Cr3AlB6O15 (R3)

The starting structure is that of Al4B6O15 (R3), with the Al on one of its sites replaced by Cr.

Method
VASP relaxed the atoms and the lattice in PBE+U, with PBE PAW potentials (B, O, Al, Cr_pv), a 520 eV cutoff, Gaussian smearing of 0.05 eV, U = 3.7 eV on Cr d and 4×4×4 k-points along the computed cell's own vectors. r2SCAN was run once at that geometry, with no U, from the same starting spins. Its potential for Cr has the 3p shell in the core. The spins are collinear and spin–orbit coupling is left out, so no moment has an orbital part. An atom's moment is the part within a sphere round it, so the atoms' moments needn't add up to the cell's. In a test, such moments on V to Ni lay typically 0.2 to 0.4 μB from measured ordered moments. In a test, a search of spin orders like the one below ended with antiparallel spins for three in four known antiferromagnets, and with parallel ones for seven in eight ferromagnets.

Computing times, on virtual CPUs of a shared Intel Xeon server
Method | k-points | Work | Runs | Total CPU time
PBE+U (VASP) | 4×4×4 | 1 cell of 25 atoms, relaxed | 5 | 2.1 h
r2SCAN (VASP) | 4×4×4 | 1 cell of 25 atoms, fixed geometry | 1 | 80 min
A total includes any relaxation, mostly from another method's geometry, and further runs for band edges, spin states, other properties or references, whose cells and meshes can differ.

The PBE+U formation energy is against the pure elements, each relaxed by the same method but with no U on Cr. It includes the fitted corrections of Wang et al. (2021) that the Materials Project uses: −0.687 eV for each O and −1.999 eV for each Cr. In a test on known compounds, such values lay typically 0.05 eV per atom from measured enthalpies, and over 0.18 in one case of ten. It doesn't show whether the crystal is stable against other compounds.

Structure
The crystal is trigonal (R3). Its 25-atom cell in extended XYZ format, in Å:
25
Lattice="5.9798 3.4524 2.2108 -5.9798 3.4524 2.2108 0 -6.9049 2.2108" pbc="T T T"
B -0.556 1.872 4.537
B -1.343 -1.417 4.537
B 1.899 -0.455 4.537
B 0.435 2.006 2.254
B -1.955 -0.626 2.254
B 1.52 -1.38 2.254
O -2.625 -1.371 5.067
O 1.717 -0.327 3.157
O -1.142 -1.324 3.157
O -0.575 1.651 3.157
O 0.125 2.959 5.067
O -0.271 -1.524 5.419
O -1.185 0.997 5.419
O -4.883 2.286 3.176
O 4.422 3.086 3.176
O 0.462 -5.372 3.176
O 1.411 2.901 2.622
O 1.807 -2.673 2.622
O -3.218 -0.229 2.622
O 1.456 0.528 5.419
O 2.5 -1.588 5.067
Al 0 0 0.001
Cr -4.292 -1.064 4.014
Cr 3.067 -3.185 4.014
Cr 1.224 4.249 4.014

Spin moments in μB, in the same order of atoms:
PBE+U: 0.00 0.01 0.00 0.00 0.01 0.00 −0.02 0.00 0.00 0.00 0.00 0.00 0.00 0.01 −0.01 −0.01 0.00 −0.03 0.00 0.00 0.00 0.00 2.93 2.93 −2.92
r2SCAN: 0.00 0.01 0.00 0.00 0.01 0.00 0.00 0.00 0.00 0.00 0.00 −0.01 0.01 0.00 −0.01 0.00 0.00 −0.01 0.01 0.00 0.00 0.00 2.87 2.87 −2.86

Results
Property | Method and value
Net spin moment of the 25-atom cell | PBE+U gives 3.00 μB, r2SCAN gives 3.00 μB
Formation energy | PBE+U gives −2.755 eV/atom
Volume | PBE+U gives 10.95 Å³ per atom

In PBE+U the state given has antiparallel spins that don't cancel, and a gap at the computed k-points. Its spins started with sizes of 4 μB on Cr. The crystal was first relaxed from a start with parallel spins, and one other pattern of signs was then tried at that geometry. That lay 8 meV per atom of Cr below the first state, so it was relaxed in its turn and is the one given. The first had parallel spins, with a net moment of 9.00 μB for this cell. So small a difference leaves the true order open. The relaxation kept the symmetry of the atoms and their starting spins. Any distortions of under 0.02 Å were then averaged out.